Relaxed structures: C24H18N6

Hydrostatic pressure was applied to C24H18N6. The atoms and the lattice relaxed at each pressure.

C24H18N6 (P-1), relaxed in vdW-DF3-opt1 (Quantum ESPRESSO):
{"group": "P-1", "cell": {"a": 6.627, "b": 8.488, "c": 9.336, "alpha": 70.53, "beta": 71.45, "gamma": 68.63}, "sites": [["C", "2i", 0.0205, 0.7547, 0.3686], ["C", "2i", 0.0447, 0.9164, 0.2744], ["C", "2i", 0.0722, 0.4629, 0.4377], ["C", "2i", 0.1322, 0.5986, 0.3124], ["C", "2i", 0.1762, 0.9225, 0.1238], ["C", "2i", 0.2103, 0.5448, 0.8054], ["C", "2i", 0.2635, 0.6093, 0.16], ["C", "2i", 0.283, 0.771, 0.0666], ["C", "2i", 0.355, 0.5259, 0.649], ["C", "2i", 0.411, 0.6632, 0.5349], ["C", "2i", 0.446, 0.3556, 0.6145], ["C", "2i", 0.4737, 0.0632, 0.705], ["H", "2i", 0.0366, 0.9649, 0.6823], ["H", "2i", 0.0443, 0.5329, 0.8176], ["H", "2i", 0.1893, 0.6722, 0.8243], ["H", "2i", 0.1973, 0.0483, 0.0472], ["H", "2i", 0.2256, 0.199, 0.4177], ["H", "2i", 0.2815, 0.4389, 0.8989], ["H", "2i", 0.3495, 0.4901, 0.1176], ["H", "2i", 0.3528, 0.7934, 0.558], ["H", "2i", 0.3842, 0.7833, 0.947], ["N", "2i", 0.1011, 0.2862, 0.4793], ["N", "2i", 0.3932, 0.2206, 0.7263], ["N", "2i", 0.4649, 0.085, 0.2993]]}

C24H18N6 (P-1), at 1 GPa, relaxed in r2SCAN+D3(BJ) (our DFT code) (doubtful: two programs disagree under rVV10):
{"group": "P-1", "cell": {"a": 6.542, "b": 8.233, "c": 9.312, "alpha": 72.1, "beta": 71.18, "gamma": 69.24}, "sites": [["C", "2i", 0.0239, 0.7578, 0.3725], ["C", "2i", 0.0497, 0.9213, 0.2812], ["C", "2i", 0.0714, 0.4617, 0.437], ["C", "2i", 0.1331, 0.5983, 0.3133], ["C", "2i", 0.1796, 0.9262, 0.1301], ["C", "2i", 0.2065, 0.5655, 0.8022], ["C", "2i", 0.2639, 0.6079, 0.1606], ["C", "2i", 0.2846, 0.7714, 0.0703], ["C", "2i", 0.3537, 0.536, 0.6475], ["C", "2i", 0.4153, 0.6696, 0.5315], ["C", "2i", 0.4402, 0.3589, 0.6168], ["C", "2i", 0.4576, 0.0656, 0.7113], ["H", "2i", 0.028, 0.9593, 0.673], ["H", "2i", 0.0359, 0.5644, 0.8129], ["H", "2i", 0.1996, 0.6922, 0.8197], ["H", "2i", 0.2018, 0.0522, 0.0563], ["H", "2i", 0.2238, 0.1945, 0.4157], ["H", "2i", 0.2677, 0.4585, 0.8946], ["H", "2i", 0.3481, 0.4877, 0.1161], ["H", "2i", 0.3612, 0.803, 0.551], ["H", "2i", 0.3844, 0.7827, 0.9519], ["N", "2i", 0.0974, 0.2822, 0.4758], ["N", "2i", 0.381, 0.2279, 0.7302], ["N", "2i", 0.4841, 0.0852, 0.292]]}

C24H18N6 (P-1), at 1.5 GPa, relaxed in r2SCAN+D3(BJ) (our DFT code) (doubtful: two programs disagree under rVV10):
{"group": "P-1", "cell": {"a": 6.482, "b": 8.144, "c": 9.257, "alpha": 72.03, "beta": 71.85, "gamma": 69.32}, "sites": [["C", "2i", 0.0242, 0.7601, 0.37], ["C", "2i", 0.0505, 0.9249, 0.2773], ["C", "2i", 0.0708, 0.4608, 0.4373], ["C", "2i", 0.1324, 0.598, 0.3125], ["C", "2i", 0.1802, 0.9286, 0.1263], ["C", "2i", 0.2077, 0.5662, 0.8021], ["C", "2i", 0.2632, 0.6064, 0.16], ["C", "2i", 0.2844, 0.7713, 0.0682], ["C", "2i", 0.354, 0.5368, 0.6472], ["C", "2i", 0.4141, 0.6719, 0.5301], ["C", "2i", 0.4413, 0.3576, 0.6177], ["C", "2i", 0.4592, 0.0614, 0.7135], ["H", "2i", 0.0262, 0.9539, 0.678], ["H", "2i", 0.0367, 0.5622, 0.8137], ["H", "2i", 0.1988, 0.6952, 0.8187], ["H", "2i", 0.2033, 0.0555, 0.0513], ["H", "2i", 0.2223, 0.1907, 0.4179], ["H", "2i", 0.2728, 0.459, 0.8951], ["H", "2i", 0.3474, 0.4842, 0.117], ["H", "2i", 0.359, 0.8071, 0.5485], ["H", "2i", 0.3847, 0.7815, 0.95], ["N", "2i", 0.0966, 0.2794, 0.478], ["N", "2i", 0.3825, 0.2254, 0.732], ["N", "2i", 0.4821, 0.0909, 0.2901]]}

C24H18N6 (P-1), at 1.5 GPa, relaxed in rVV10 (Quantum ESPRESSO) (doubtful: two programs disagree under rVV10):
{"group": "P-1", "cell": {"a": 6.44, "b": 8.119, "c": 9.308, "alpha": 92.36, "beta": 110.06, "gamma": 110.27}, "sites": [["C", "2i", 0.0067, 0.546, 0.3516], ["C", "2i", 0.0098, 0.5876, 0.1965], ["C", "2i", 0.0511, 0.6361, 0.6205], ["C", "2i", 0.0557, 0.6746, 0.4714], ["C", "2i", 0.1562, 0.9294, 0.7181], ["C", "2i", 0.3256, 0.0754, 0.1304], ["C", "2i", 0.3427, 0.0772, 0.2841], ["C", "2i", 0.3714, 0.234, 0.0678], ["C", "2i", 0.4041, 0.2412, 0.3746], ["C", "2i", 0.4351, 0.3978, 0.1569], ["C", "2i", 0.4529, 0.4043, 0.3119], ["C", "2i", 0.4908, 0.4601, 0.5649], ["H", "2i", 0.0289, 0.2921, 0.8257], ["H", "2i", 0.0917, 0.8125, 0.4539], ["H", "2i", 0.121, 0.525, 0.8977], ["H", "2i", 0.1867, 0.6113, 0.1919], ["H", "2i", 0.2766, 0.9486, 0.0566], ["H", "2i", 0.3099, 0.9545, 0.3323], ["H", "2i", 0.3559, 0.2247, 0.9471], ["H", "2i", 0.3575, 0.1887, 0.5912], ["H", "2i", 0.4721, 0.5207, 0.1092], ["N", "2i", 0.0994, 0.7636, 0.7368], ["N", "2i", 0.2087, 0.0832, 0.7132], ["N", "2i", 0.4294, 0.2787, 0.5284]]}

C24H18N6 (P-1), at 1.5 GPa, relaxed in vdW-DF3-opt1 (Quantum ESPRESSO):
{"group": "P-1", "cell": {"a": 6.316, "b": 8.1, "c": 9.267, "alpha": 73.44, "beta": 70.38, "gamma": 69.71}, "sites": [["C", "2i", 0.029, 0.7591, 0.3737], ["C", "2i", 0.0585, 0.9235, 0.2827], ["C", "2i", 0.075, 0.4599, 0.4357], ["C", "2i", 0.1423, 0.596, 0.3122], ["C", "2i", 0.1859, 0.5858, 0.8023], ["C", "2i", 0.1963, 0.9254, 0.1297], ["C", "2i", 0.281, 0.6025, 0.1578], ["C", "2i", 0.306, 0.7667, 0.0681], ["C", "2i", 0.3437, 0.5455, 0.6479], ["C", "2i", 0.4141, 0.6748, 0.5276], ["C", "2i", 0.4312, 0.3635, 0.6205], ["C", "2i", 0.4406, 0.0696, 0.7173], ["H", "2i", 0.0001, 0.6153, 0.8046], ["H", "2i", 0.0238, 0.953, 0.6697], ["H", "2i", 0.2079, 0.7038, 0.8266], ["H", "2i", 0.2203, 0.4699, 0.8971], ["H", "2i", 0.2214, 0.0533, 0.0549], ["H", "2i", 0.2387, 0.1877, 0.41], ["H", "2i", 0.3602, 0.8138, 0.5442], ["H", "2i", 0.3676, 0.4786, 0.111], ["H", "2i", 0.413, 0.7767, 0.947], ["N", "2i", 0.1015, 0.2783, 0.4733], ["N", "2i", 0.3634, 0.2349, 0.7368], ["N", "2i", 0.4987, 0.9156, 0.7119]]}
